Relaxed structures: Ba4SeS5

In Ba4SeS5, every Ba atom was replaced by Ca or Sr. Each began in the structure of Ba4SeS5, and the atoms and the lattice relaxed within its symmetry.

Ba4SeS5 (Cm), relaxed in r2SCAN+D3(BJ)-ATM (our DFT code):
{"group": "Cm", "cell": {"a": 8.828, "b": 8.258, "c": 8.161, "beta": 90.47}, "sites": [["Ba", "4b", 0.1422, 0.2395, 0.9954], ["Ba", "4b", 0.3618, 0.2654, 0.501], ["S", "2a", 0.0434, 0.5, 0.7283], ["S", "2a", 0.1022, 0, 0.3151], ["S", "2a", 0.2008, 0.5, 0.2539], ["S", "2a", 0.3029, 0, 0.7537], ["S", "2a", 0.4037, 0.5, 0.8176], ["Se", "2a", 0.439, 0, 0.2271]]}

Ba4SeS5 (Cm), relaxed in OFR2 (VASP):
{"group": "Cm", "cell": {"a": 8.709, "b": 8.194, "c": 8.093, "beta": 90.39}, "sites": [["Ba", "4b", 0.1418, 0.2401, 0.9959], ["Ba", "4b", 0.3629, 0.2654, 0.5015], ["S", "2a", 0.0457, 0.5, 0.7287], ["S", "2a", 0.1041, 0, 0.3138], ["S", "2a", 0.2036, 0.5, 0.2536], ["S", "2a", 0.2998, 0, 0.7526], ["S", "2a", 0.403, 0.5, 0.8173], ["Se", "2a", 0.4344, 0, 0.2279]]}

Ca4SeS5 (Cm), relaxed in PBEsol (our DFT code):
{"group": "Cm", "cell": {"a": 8.243, "b": 7.377, "c": 7.226, "beta": 90.94}, "sites": [["Ca", "4b", 0.1392, 0.2397, 0.9982], ["Ca", "4b", 0.3712, 0.2648, 0.5044], ["S", "2a", 0.041, 0.5, 0.7359], ["S", "2a", 0.0926, 0, 0.3054], ["S", "2a", 0.223, 0.5, 0.2534], ["S", "2a", 0.2784, 0, 0.7501], ["S", "2a", 0.4071, 0.5, 0.8107], ["Se", "2a", 0.4372, 0, 0.2279]]}

Ca4SeS5 (Cm), relaxed in OFR2 (VASP):
{"group": "Cm", "cell": {"a": 8.325, "b": 7.384, "c": 7.223, "beta": 90.9}, "sites": [["Ca", "4b", 0.1372, 0.2392, 0.998], ["Ca", "4b", 0.3735, 0.2653, 0.504], ["S", "2a", 0.0393, 0.5, 0.7358], ["S", "2a", 0.0927, 0, 0.3053], ["S", "2a", 0.2216, 0.5, 0.2544], ["S", "2a", 0.2796, 0, 0.7504], ["S", "2a", 0.4065, 0.5, 0.8108], ["Se", "2a", 0.4389, 0, 0.2279]]}

Sr4SeS5 (Cm), relaxed in PBEsol (our DFT code):
{"group": "Cm", "cell": {"a": 8.431, "b": 7.785, "c": 7.644, "beta": 90.85}, "sites": [["S", "2a", 0.041, 0.5, 0.7334], ["S", "2a", 0.0997, 0, 0.3101], ["S", "2a", 0.2176, 0.5, 0.2528], ["S", "2a", 0.2846, 0, 0.751], ["S", "2a", 0.4037, 0.5, 0.8137], ["Se", "2a", 0.4381, 0, 0.2276], ["Sr", "4b", 0.141, 0.2403, 0.9971], ["Sr", "4b", 0.3667, 0.264, 0.5029]]}

Sr4SeS5 (Cm), relaxed in r2SCAN+D3(BJ)-ATM (our DFT code):
{"group": "Cm", "cell": {"a": 8.602, "b": 7.83, "c": 7.688, "beta": 90.85}, "sites": [["S", "2a", 0.0379, 0.5, 0.733], ["S", "2a", 0.0985, 0, 0.3112], ["S", "2a", 0.2131, 0.5, 0.2543], ["S", "2a", 0.289, 0, 0.7525], ["S", "2a", 0.404, 0.5, 0.8142], ["Se", "2a", 0.4428, 0, 0.227], ["Sr", "4b", 0.1403, 0.2395, 0.9964], ["Sr", "4b", 0.3671, 0.2643, 0.5019]]}

Sr4SeS5 (Cm), relaxed in OFR2 (VASP):
{"group": "Cm", "cell": {"a": 8.522, "b": 7.804, "c": 7.653, "beta": 90.88}, "sites": [["S", "2a", 0.0392, 0.5, 0.7332], ["S", "2a", 0.0991, 0, 0.3105], ["S", "2a", 0.2161, 0.5, 0.2538], ["S", "2a", 0.2858, 0, 0.7516], ["S", "2a", 0.4035, 0.5, 0.814], ["Se", "2a", 0.4401, 0, 0.2269], ["Sr", "4b", 0.1403, 0.2399, 0.9969], ["Sr", "4b", 0.3678, 0.2639, 0.5024]]}

Ca4SeS5 (Cm), held on the lattice of Ba4SeS5, relaxed in r2SCAN (our DFT code):
{"group": "Cm", "cell": {"a": 8.914, "b": 8.298, "c": 8.189, "beta": 90.62}, "sites": [["Ca", "4b", 0.0839, 0.2232, 0.9887], ["Ca", "4b", 0.4168, 0.2822, 0.4909], ["S", "2a", 0.0224, 0.5, 0.7748], ["S", "2a", 0.0757, 0, 0.2708], ["S", "2a", 0.2282, 0.5, 0.2728], ["S", "2a", 0.2787, 0, 0.7778], ["S", "2a", 0.4277, 0.5, 0.7689], ["Se", "2a", 0.466, 0, 0.2642]]}

Ca4SeS5 (Cm), held on the lattice of Ba4SeS5, relaxed in PBEsol (our DFT code):
{"group": "Cm", "cell": {"a": 8.633, "b": 8.187, "c": 8.09, "beta": 90.34}, "sites": [["Ca", "4b", 0.0917, 0.2278, 0.9929], ["Ca", "4b", 0.4131, 0.2776, 0.4966], ["S", "2a", 0.0272, 0.5, 0.7655], ["S", "2a", 0.0779, 0, 0.276], ["S", "2a", 0.2305, 0.5, 0.2661], ["S", "2a", 0.2733, 0, 0.7698], ["S", "2a", 0.4253, 0.5, 0.7756], ["Se", "2a", 0.4563, 0, 0.2567]]}

Ca4SeS5 (Cm), held on the lattice of Ba4SeS5, relaxed in OFR2 (VASP):
{"group": "Cm", "cell": {"a": 8.708, "b": 8.194, "c": 8.093, "beta": 90.4}, "sites": [["Ca", "4b", 0.0896, 0.2278, 0.9943], ["Ca", "4b", 0.4138, 0.2766, 0.498], ["S", "2a", 0.0287, 0.5, 0.764], ["S", "2a", 0.0765, 0, 0.2754], ["S", "2a", 0.2284, 0.5, 0.2653], ["S", "2a", 0.2769, 0, 0.7678], ["S", "2a", 0.4258, 0.5, 0.7755], ["Se", "2a", 0.4568, 0, 0.2559]]}
